Relaxed structures: LaRhPdGa2

In LaRhPdGa2, one Ga atom in 10 was replaced by Si, Zn or Ge. All runs used one cell of 25 atoms, in which the atoms and the lattice relaxed.

Si substituting for Ga in LaRhPdGa2 (I-4m2), 1 in 10, relaxed in r2SCAN:
25
Lattice="2.1158 -6.3559 -5.2959 -6.3466 -2.1184 -5.2959 -2.1158 6.3559 -5.2959" pbc="T T T"
Rh -4.175 -2.113 -13.187
Pd -6.347 0 -13.234
La -4.225 -4.236 -10.604
La -4.229 0 -10.586
Ga -2.115 -2.119 -9.324
Ga -2.112 -6.365 -9.247
Ga -6.344 2.134 -9.242
Ga -2.119 2.128 -9.247
Rh -2.113 -4.227 -7.961
Pd -4.218 -2.126 -7.959
Pd -0.013 -2.111 -7.959
Rh -2.118 -0.01 -7.961
Rh -6.347 0 -7.945
Pd -4.232 2.156 -7.905
Si -4.231 4.237 -6.674
Ga -4.229 -4.235 -6.639
Ga -0.005 -4.23 -6.643
Ga -4.226 -0.007 -6.643
Ga -0.002 -0.002 -6.639
La -2.115 -2.119 -5.305
La -2.117 2.119 -5.29
Ga -0.002 -0.015 -3.946
Rh -0.056 -2.124 -2.596
Pd -2.115 -0.038 -2.61
La -0.006 -0.001 -0.012

Si substituting for Ga in LaRhPdGa2 (I-4m2), 1 in 10, relaxed in PBEsol:
25
Lattice="2.0915 -6.2843 -5.2689 -6.2748 -2.0949 -5.2689 -2.0915 6.2843 -5.2689" pbc="T T T"
Pd -6.275 0 -13.166
Rh -4.136 -2.09 -13.119
La -4.175 -4.188 -10.551
La -4.181 -0.002 -10.534
Ga -2.092 -2.095 -9.298
Ga -2.089 -6.294 -9.221
Ga -6.271 2.109 -9.216
Ga -2.094 2.105 -9.221
Rh -2.089 -4.178 -7.922
Pd -4.169 -2.104 -7.919
Pd -0.014 -2.086 -7.919
Rh -6.275 0 -7.903
Rh -2.094 -0.011 -7.923
Pd -4.183 2.124 -7.863
Ga -4.177 -4.187 -6.581
Ga -0.006 -4.178 -6.585
Ga -4.177 -0.012 -6.585
Ga -0.006 -0.002 -6.581
Si -4.183 4.189 -6.635
La -2.092 -2.095 -5.271
La -2.094 2.097 -5.265
Ga -0.004 -0.014 -3.947
Rh -0.047 -2.099 -2.581
Pd -2.092 -0.03 -2.594
La -0.008 -0.002 -0.013

Si substituting for Ga in LaRhPdGa2 (I-4m2), 1 in 10, relaxed in HSE06:
25
Lattice="2.1131 -6.3498 -5.3035 -6.3391 -2.1166 -5.3035 -2.1131 6.3498 -5.3035" pbc="T T T"
Pd -6.339 0 -13.253
Rh -4.166 -2.111 -13.204
La -4.217 -4.226 -10.62
La -4.219 -0.004 -10.605
Ga -2.109 -6.36 -9.253
Ga -2.113 -2.117 -9.328
Ga -2.117 2.126 -9.253
Ga -6.336 2.13 -9.25
Rh -2.109 -4.224 -7.972
Pd -4.215 -2.125 -7.97
Pd -0.011 -2.108 -7.97
Rh -6.339 0 -7.955
Rh -2.117 -0.009 -7.972
Pd -4.228 2.156 -7.914
Ga -4.222 -4.231 -6.657
Ga -0.004 -4.224 -6.659
Ga -4.222 -0.009 -6.659
Ga -0.004 -0.002 -6.657
Si -4.226 4.233 -6.692
La -2.113 -2.117 -5.312
La -2.12 2.121 -5.302
Ga -0.003 -0.014 -3.946
Rh -0.06 -2.122 -2.597
Pd -2.111 -0.04 -2.611
La -0.01 -0.007 -0.013

Zn substituting for Ga in LaRhPdGa2 (I-4m2), 1 in 10, relaxed in r2SCAN:
25
Lattice="2.1268 -6.3772 -5.2741 -6.3815 -2.1261 -5.2741 -2.1268 6.3772 -5.2741" pbc="T T T"
Rh -4.262 -2.131 -13.205
Pd -6.381 0 -13.187
Ga -6.379 -2.129 -11.895
La -4.246 -0.003 -10.565
La -4.259 -4.244 -10.541
La -8.504 4.243 -10.541
Ga -2.126 -6.37 -9.202
Ga -6.378 -2.113 -9.209
Ga -2.127 -2.126 -9.215
Ga -6.384 2.112 -9.209
Ga -2.128 2.119 -9.202
Rh -2.126 -4.248 -7.906
Pd -4.253 -2.117 -7.908
Pd -0.002 -2.135 -7.908
Rh -6.381 0 -7.907
Rh -2.128 -0.004 -7.906
Pd -4.258 2.127 -7.919
Ga 0.003 -4.259 -6.612
Ga -4.257 -4.249 -6.621
Ga -4.257 0.007 -6.612
Zn -4.254 4.251 -6.563
La -2.127 -2.126 -5.261
La -2.135 2.128 -5.291
Rh 0.008 -2.12 -2.657
Pd -2.124 -0.002 -2.645

Zn substituting for Ga in LaRhPdGa2 (I-4m2), 1 in 10, relaxed in PBEsol:
25
Lattice="2.103 -6.3037 -5.2417 -6.3098 -2.1015 -5.2417 -2.103 6.3037 -5.2417" pbc="T T T"
Rh -4.205 -2.106 -13.121
Pd -6.31 0 -13.108
Ga -6.303 -2.104 -11.802
La -4.211 -4.194 -10.477
La -4.199 -0.002 -10.5
La -8.409 4.194 -10.477
Ga -2.102 -6.298 -9.169
Ga -6.308 -2.09 -9.177
Ga -2.103 -2.101 -9.175
Ga -6.312 2.09 -9.177
Ga -2.105 2.095 -9.169
Rh -2.103 -4.201 -7.856
Pd -4.207 -2.092 -7.859
Pd 0.001 -2.111 -7.859
Rh -6.31 0 -7.86
Rh -2.104 -0.002 -7.856
Pd -4.21 2.11 -7.87
Ga -4.213 -4.2 -6.561
Ga 0.004 -4.213 -6.551
Ga -4.211 0.011 -6.551
Zn -4.206 4.202 -6.487
La -2.111 2.103 -5.258
La -2.103 -2.101 -5.24
Rh -0.001 -2.096 -2.638
Pd -2.1 -0.009 -2.628

Zn substituting for Ga in LaRhPdGa2 (I-4m2), 1 in 10, relaxed in HSE06:
25
Lattice="2.1285 -6.3827 -5.2767 -6.3865 -2.1279 -5.2767 -2.1285 6.3827 -5.2767" pbc="T T T"
Rh -4.279 -2.133 -13.221
Pd -6.386 0 -13.192
La -4.251 0 -10.575
La -4.266 -4.251 -10.544
La -8.507 4.251 -10.544
Ga -2.129 -6.37 -9.195
Ga -6.379 -2.11 -9.205
Ga -2.129 -2.128 -9.209
Ga -6.394 2.109 -9.205
Ga -2.129 2.115 -9.195
Rh -2.127 -4.249 -7.908
Pd -4.254 -2.119 -7.91
Pd -0.004 -2.137 -7.91
Rh -6.386 0 -7.907
Rh -2.131 -0.007 -7.908
Pd -4.263 2.117 -7.929
Ga -4.256 -4.251 -6.63
Ga 0.001 -4.259 -6.619
Ga -4.259 0.004 -6.619
Ga -0.002 -0.004 -6.63
Zn -4.257 4.255 -6.589
La -2.135 2.128 -5.298
La -2.129 -2.128 -5.248
Rh 0.021 -2.122 -2.668
Pd -2.124 0.01 -2.653

Ge substituting for Ga in LaRhPdGa2 (I-4m2), 1 in 10, relaxed in r2SCAN:
25
Lattice="2.12 -6.3651 -5.307 -6.3602 -2.1218 -5.307 -2.12 6.3651 -5.307" pbc="T T T"
Rh -4.203 -2.118 -13.259
Pd -6.36 0 -13.269
Ga -6.348 -2.118 -11.97
La -4.239 -4.246 -10.61
La -4.242 0.005 -10.604
La -0.001 0.003 -10.61
Ga -2.119 -6.373 -9.276
Ga -2.12 -2.122 -9.256
Ga -6.359 2.132 -9.276
Ga -2.121 2.13 -9.276
Rh -2.119 -4.25 -7.959
Pd -4.247 -2.125 -7.962
Pd 0.007 -2.118 -7.962
Rh -6.36 0 -7.968
Rh -2.122 0.007 -7.959
Pd -4.242 2.148 -7.959
Ga -4.252 -4.247 -6.663
Ga 0.005 -4.249 -6.663
Ga -4.245 0.005 -6.663
Ge -4.24 4.243 -6.593
La -2.12 -2.122 -5.346
La -2.118 2.116 -5.297
Ga -0.001 -0.011 -3.969
Pd -2.119 -0.026 -2.652
Rh -0.037 -2.125 -2.645

Ge substituting for Ga in LaRhPdGa2 (I-4m2), 1 in 10, relaxed in PBEsol:
25
Lattice="2.0961 -6.2926 -5.2805 -6.2887 -2.0977 -5.2805 -2.0961 6.2926 -5.2805" pbc="T T T"
Rh -4.161 -2.095 -13.189
Pd -6.289 0 -13.204
Ga -6.28 -2.093 -11.885
La -4.189 -4.198 -10.559
La -0.003 0.002 -10.559
La -4.194 0.003 -10.55
Ga -2.095 -6.303 -9.252
Ga -6.285 2.109 -9.251
Ga -2.097 2.107 -9.252
Ga -2.096 -2.098 -9.229
Rh -2.095 -4.203 -7.921
Pd -4.2 -2.102 -7.923
Pd 0.007 -2.093 -7.923
Rh -6.289 0 -7.929
Rh -2.098 0.007 -7.921
Pd -4.192 2.118 -7.917
Ga -4.201 -4.199 -6.604
Ga 0.004 -4.197 -6.606
Ga -4.197 0.002 -6.606
Ge -4.192 4.195 -6.561
La -2.096 -2.098 -5.316
La -2.095 2.094 -5.269
Ga -0.003 -0.011 -3.97
Rh -0.031 -2.1 -2.628
Pd -2.096 -0.02 -2.636

Ge substituting for Ga in LaRhPdGa2 (I-4m2), 1 in 10, relaxed in HSE06:
25
Lattice="2.1189 -6.3603 -5.3118 -6.3564 -2.12 -5.3118 -2.1189 6.3603 -5.3118" pbc="T T T"
Rh -4.198 -2.116 -13.268
Pd -6.356 0 -13.281
Ga -6.346 -2.117 -11.99
La -4.236 -4.239 -10.62
La -4.237 0.004 -10.615
La -0.001 -0.001 -10.62
Ga -2.118 -6.368 -9.276
Ga -2.119 -2.12 -9.262
Ga -6.356 2.13 -9.276
Ga -2.12 2.127 -9.276
Rh -2.116 -4.245 -7.967
Pd -4.243 -2.124 -7.97
Pd 0.005 -2.117 -7.97
Rh -6.356 0 -7.974
Rh -2.122 0.005 -7.967
Pd -4.24 2.15 -7.964
Ga -4.248 -4.243 -6.678
Ga 0.006 -4.245 -6.677
Ga -4.243 0.005 -6.677
Ge -4.238 4.24 -6.606
La -2.119 -2.12 -5.35
La -2.119 2.116 -5.303
Ga 0 -0.01 -3.964
Pd -2.116 -0.03 -2.652
Rh -0.04 -2.124 -2.645
